Relaxed structures: ScAlO3

Biaxial strain was applied to ScAlO3 in the (010) plane. Positive strain is tensile. The atoms and the rest of the lattice relaxed, so that the only stress is the imposed one.

ScAlO3 (Pnma), -1.5% biaxial strain in the (010) plane, relaxed in PBEsol (VASP):
{"group": "Pnma", "cell": {"a": 5.147, "b": 7.317, "c": 4.851}, "sites": [["Al", "4b", 0, 0, 0.5], ["O", "4c", 0.0442, 0.75, 0.622], ["O", "8d", 0.196, 0.5633, 0.1912], ["Sc", "4c", 0.0693, 0.25, 0.9745]]}

ScAlO3 (Pnma), -0.75% biaxial strain in the (010) plane, relaxed in PBEsol (VASP):
{"group": "Pnma", "cell": {"a": 5.187, "b": 7.261, "c": 4.888}, "sites": [["Al", "4b", 0, 0, 0.5], ["O", "4c", 0.0447, 0.75, 0.6221], ["O", "8d", 0.1953, 0.5628, 0.1911], ["Sc", "4c", 0.0697, 0.25, 0.9761]]}

ScAlO3 (Pnma), +0.75% biaxial strain in the (010) plane, relaxed in PBEsol (VASP):
{"group": "Pnma", "cell": {"a": 5.265, "b": 7.16, "c": 4.962}, "sites": [["Al", "4b", 0, 0, 0.5], ["O", "4c", 0.0457, 0.75, 0.6219], ["O", "8d", 0.1935, 0.5617, 0.1906], ["Sc", "4c", 0.0705, 0.25, 0.9795]]}

ScAlO3 (Pnma), +1.5% biaxial strain in the (010) plane, relaxed in PBEsol (VASP):
{"group": "Pnma", "cell": {"a": 5.304, "b": 7.113, "c": 4.999}, "sites": [["Al", "4b", 0, 0, 0.5], ["O", "4c", 0.0461, 0.75, 0.6216], ["O", "8d", 0.1923, 0.5611, 0.1901], ["Sc", "4c", 0.0708, 0.25, 0.9813]]}

ScAlO3 (Pnma), +1.5% biaxial strain in the (010) plane, other dimensions held, relaxed in PBEsol (VASP):
{"group": "Pnma", "cell": {"a": 5.304, "b": 7.209, "c": 4.999}, "sites": [["Al", "4b", 0, 0, 0.5], ["O", "4c", 0.0467, 0.75, 0.6226], ["O", "8d", 0.1935, 0.5622, 0.1914], ["Sc", "4c", 0.0698, 0.25, 0.9797]]}
